Relaxed structures: AgSbPCl

In AgSbPCl at 1.5 GPa, every Sb atom was replaced by As or Bi. Each began in the structure of AgSbPCl, and the atoms and the lattice relaxed at 1.5 GPa within its symmetry.

AgSbPCl (Pm), at 1.5 GPa, relaxed in PBE (VASP):
{"group": "Pm", "cell": {"a": 3.812, "b": 4.031, "c": 11.532, "beta": 99.51}, "sites": [["Ag", "1a", 0.201, 0, 0.9019], ["Ag", "1a", 0.4267, 0, 0.3534], ["Cl", "1a", 0.0856, 0, 0.6714], ["Cl", "1b", 0.697, 0.5, 0.8937], ["P", "1a", 0.3134, 0, 0.1269], ["P", "1b", 0.9393, 0.5, 0.3782], ["Sb", "1b", 0.5194, 0.5, 0.5383], ["Sb", "1b", 0.8176, 0.5, 0.1362]]}

AgAsPCl (Pm), at 1.5 GPa, relaxed in PBE (VASP):
{"group": "Pm", "cell": {"a": 4.033, "b": 3.663, "c": 11.334, "beta": 100.11}, "sites": [["Ag", "1a", 0.6059, 0, 0.639], ["Ag", "1a", 0.8393, 0, 0.0972], ["As", "1b", 0.2704, 0.5, 0.8503], ["As", "1b", 0.3238, 0.5, 0.4722], ["Cl", "1a", 0.9292, 0, 0.3358], ["Cl", "1b", 0.3333, 0.5, 0.107], ["P", "1a", 0.6595, 0, 0.8691], ["P", "1b", 0.0386, 0.5, 0.6295]]}

AgBiPCl (Pm), at 1.5 GPa, relaxed in PBE (VASP):
{"group": "Pm", "cell": {"a": 3.946, "b": 4.087, "c": 11.542, "beta": 99.63}, "sites": [["Ag", "1a", 0.193, 0, 0.9058], ["Ag", "1a", 0.3994, 0, 0.3519], ["Bi", "1b", 0.5461, 0.5, 0.5468], ["Bi", "1b", 0.8029, 0.5, 0.1316], ["Cl", "1a", 0.0915, 0, 0.6741], ["Cl", "1b", 0.6888, 0.5, 0.8816], ["P", "1a", 0.3193, 0, 0.1262], ["P", "1b", 0.959, 0.5, 0.382]]}
